Relaxed structures: YSc2InN4

Films of YSc2InN4 with (110) faces were cut to different thicknesses. Each has the bulk's composition, and bare surfaces. Indices refer to the conventional cell of the ordered crystal (Imma). On the cubic axes of the simpler crystal in which Y and In aren't told apart, (110) is of the type {100}. The in-plane lattice was held at the bulk's, and all atoms relaxed.

YSc2InN4 (Imma), relaxed in PBEsol (VASP):
{"group": "Imma", "cell": {"a": 6.5, "b": 6.55, "c": 9.262}, "sites": [["In", "4b", 0, 0, 0.5], ["N", "8h", 0, 0.0106, 0.2415], ["N", "8i", 0.2413, 0.25, 0.0054], ["Sc", "4a", 0, 0, 0], ["Sc", "4c", 0.25, 0.25, 0.25], ["Y", "4d", 0.25, 0.25, 0.75]]}

The (110) surface of YSc2InN4 (Imma), 4.6 Å film, relaxed in r2SCAN (VASP):
16
Lattice="6.5804 0.0036 0 -0.0201 6.5804 0 0 0 15.4051" pbc="T T F"
Y 3.311 3.31 6.443
N 5.021 1.652 6.478
Sc 0.022 0.038 6.644
In 3.312 0.029 6.637
N 1.588 4.968 6.625
N 5.023 4.954 6.637
N 1.58 1.681 6.655
Sc 0.011 3.307 6.663
Sc 1.676 4.978 8.742
In 4.966 1.689 8.768
N 0.021 3.395 8.78
N 3.307 3.415 8.75
Sc 4.945 4.979 8.762
N 0.027 6.541 8.768
N 3.329 6.554 8.927
Y 1.685 1.678 8.962

The (110) surface of YSc2InN4 (Imma), 4.6 Å film, relaxed in PBEsol (VASP):
16
Lattice="6.5371 -0.0001 0 -0.0238 6.5371 0 0 0 15.4051" pbc="T T F"
N 4.99 1.639 6.47
Y 3.286 3.287 6.455
In 3.287 0.024 6.65
N 1.567 4.929 6.629
Sc 0.023 0.036 6.653
N 1.559 1.676 6.671
Sc 0.008 3.286 6.669
N 4.994 4.91 6.65
N 3.276 3.4 8.734
Sc 1.662 4.945 8.736
In 4.935 1.678 8.755
N 0.024 3.38 8.776
Sc 4.912 4.942 8.752
N 0.032 6.491 8.755
N 3.302 6.506 8.935
Y 1.672 1.667 8.95

The (110) surface of YSc2InN4 (Imma), 6.9 Å film, relaxed in r2SCAN (VASP):
24
Lattice="6.5804 0.0036 0 -0.0201 6.5804 0 0 0 17.7121" pbc="T T F"
N 1.564 1.688 6.535
Y 3.316 3.335 6.451
Sc 0.008 0.023 6.645
In 3.307 0.015 6.602
N 4.993 1.639 6.567
Sc 0.023 3.353 6.646
N 1.587 4.974 6.605
N 5.024 4.959 6.615
N 0.028 3.404 8.775
Y 1.678 1.684 8.856
In 4.968 1.686 8.856
N 3.304 3.418 8.856
Sc 1.668 4.974 8.856
Sc 4.958 4.976 8.856
N 0.031 6.53 8.856
N 3.307 6.544 8.937
Sc 3.332 0.014 11.066
N 4.943 1.732 11.145
Sc 3.348 3.345 11.067
In 0.048 3.353 11.11
N 1.748 4.973 11.107
N 4.892 4.992 11.097
N 1.791 1.679 11.177
Y 0.039 0.032 11.261

The (110) surface of YSc2InN4 (Imma), 6.9 Å film, relaxed in PBEsol (VASP):
24
Lattice="6.5371 -0.0001 0 -0.0238 6.5371 0 0 0 17.7121" pbc="T T F"
Y 3.292 3.313 6.475
In 3.279 0.011 6.619
N 4.959 1.624 6.572
N 1.54 1.681 6.555
N 1.565 4.934 6.619
N 4.992 4.916 6.64
Sc 0.006 0.022 6.666
Sc 0.022 3.331 6.664
N 0.031 3.386 8.773
Y 1.666 1.672 8.856
In 4.934 1.672 8.856
N 3.274 3.401 8.853
Sc 1.654 4.94 8.856
Sc 4.922 4.94 8.856
N 0.033 6.48 8.859
N 3.276 6.494 8.94
Sc 3.309 0.012 11.048
Sc 3.326 3.322 11.046
N 4.909 1.719 11.14
In 0.052 3.332 11.093
N 1.743 4.946 11.094
N 4.852 4.964 11.073
Y 0.039 0.031 11.237
N 1.791 1.662 11.157

The (110) surface of YSc2InN4 (Imma), 9.2 Å film, relaxed in r2SCAN (VASP):
32
Lattice="6.5804 0.0036 0 -0.0201 6.5804 0 0 0 20.0191" pbc="T T F"
Y 3.317 3.335 6.421
N 5 1.646 6.531
N 1.567 1.698 6.541
Sc 0.019 0.021 6.622
In 3.317 0.019 6.602
N 5.03 4.948 6.618
N 1.591 4.969 6.601
Sc 0.023 3.341 6.654
In 4.96 1.695 8.829
N 0.018 3.392 8.813
N 3.317 3.416 8.829
Sc 1.702 4.974 8.84
Sc 4.939 4.969 8.834
N 0.029 6.54 8.785
Y 1.709 1.691 8.857
N 3.323 6.553 8.919
N 1.747 4.972 11.1
Y 0.043 0.019 11.162
Sc 3.34 0.018 11.179
N 1.768 1.685 11.234
N 4.917 1.707 11.206
In 0.031 3.348 11.19
Sc 3.337 3.361 11.185
N 4.884 4.988 11.19
N 3.345 0.129 13.418
Sc 1.707 1.715 13.397
Sc 4.967 1.702 13.365
N 3.358 3.27 13.401
In 1.701 4.997 13.417
N 0.035 0.16 13.478
N 0.08 3.309 13.489
Y 4.965 4.988 13.599

The (110) surface of YSc2InN4 (Imma), 9.2 Å film, relaxed in PBEsol (VASP):
32
Lattice="6.5371 -0.0001 0 -0.0238 6.5371 0 0 0 20.0191" pbc="T T F"
N 4.964 1.628 6.543
Y 3.293 3.312 6.456
Sc 0.019 0.018 6.65
In 3.289 0.014 6.629
N 1.542 1.691 6.574
N 1.568 4.928 6.62
Sc 0.022 3.318 6.683
N 4.998 4.903 6.655
In 4.928 1.68 8.835
N 0.02 3.374 8.822
N 3.287 3.399 8.832
Sc 4.905 4.933 8.843
N 0.032 6.488 8.791
Y 1.697 1.678 8.868
Sc 1.687 4.94 8.852
N 3.292 6.502 8.935
N 1.739 4.943 11.084
Y 0.044 0.018 11.151
Sc 3.318 0.017 11.167
N 1.764 1.666 11.228
N 4.879 1.689 11.198
In 0.029 3.324 11.184
Sc 3.313 3.336 11.176
N 4.841 4.959 11.187
Sc 4.934 1.687 13.337
N 3.33 0.136 13.399
N 0.03 0.173 13.445
Sc 1.698 1.703 13.369
N 3.344 3.243 13.365
In 1.69 4.97 13.39
N 0.081 3.288 13.476
Y 4.929 4.954 13.563

The (110) surface of YSc2InN4 (Imma), 11.5 Å film, relaxed in r2SCAN (VASP):
40
Lattice="6.5804 0.0036 0 -0.0201 6.5804 0 0 0 22.3261" pbc="T T F"
Y 3.315 3.341 6.414
N 4.994 1.65 6.536
N 1.564 1.7 6.524
Sc 0.014 0.024 6.615
In 3.315 0.021 6.595
Sc 0.018 3.35 6.643
N 1.587 4.972 6.599
N 5.025 4.955 6.599
Y 1.705 1.694 8.834
In 4.959 1.701 8.829
N 0.023 3.399 8.793
N 3.306 3.423 8.83
Sc 1.691 4.977 8.833
Sc 4.935 4.977 8.835
N 0.034 6.542 8.786
N 3.311 6.554 8.916
N 1.737 4.964 11.144
N 4.89 4.988 11.112
Y 0.05 0.05 11.163
Sc 3.34 0.052 11.163
N 1.77 1.697 11.214
N 4.923 1.72 11.182
In 0.04 3.34 11.163
Sc 3.33 3.342 11.163
N 3.349 0.13 13.41
N 0.047 0.139 13.54
Sc 1.725 1.707 13.492
Sc 4.969 1.707 13.494
N 0.057 3.282 13.533
N 3.354 3.261 13.496
In 1.701 4.984 13.497
Y 4.955 4.991 13.492
Sc 0.087 0.077 15.711
In 3.366 0.084 15.731
N 1.636 1.729 15.727
N 5.073 1.712 15.727
Sc 0.062 3.331 15.683
N 1.666 5.035 15.79
N 5.097 4.984 15.802
Y 3.346 3.343 15.912

The (110) surface of YSc2InN4 (Imma), 11.5 Å film, relaxed in PBEsol (VASP):
40
Lattice="6.5371 -0.0001 0 -0.0238 6.5371 0 0 0 22.3261" pbc="T T F"
Y 3.288 3.317 6.458
In 3.285 0.015 6.631
N 4.957 1.631 6.557
N 1.537 1.692 6.566
N 1.563 4.93 6.629
N 4.991 4.909 6.644
Sc 0.012 0.02 6.653
Sc 0.016 3.325 6.681
In 4.926 1.685 8.844
N 0.023 3.379 8.81
N 3.275 3.405 8.846
N 0.035 6.489 8.804
Y 1.693 1.679 8.855
Sc 1.675 4.943 8.855
Sc 4.898 4.942 8.852
N 3.28 6.503 8.938
N 1.728 4.934 11.139
N 4.847 4.958 11.11
Y 0.05 0.05 11.163
Sc 3.318 0.05 11.163
N 1.766 1.679 11.216
N 4.885 1.703 11.187
In 0.038 3.318 11.163
Sc 3.306 3.318 11.163
N 3.333 0.134 13.388
N 0.041 0.148 13.522
Sc 1.715 1.695 13.474
Sc 4.938 1.694 13.471
N 3.338 3.232 13.48
N 0.053 3.258 13.516
In 1.687 4.952 13.482
Y 4.92 4.958 13.471
Sc 0.06 3.312 15.645
Sc 0.088 0.08 15.673
In 3.352 0.085 15.695
N 1.622 1.728 15.682
N 5.05 1.706 15.697
N 5.076 4.945 15.76
N 1.656 5.005 15.769
Y 3.325 3.32 15.868
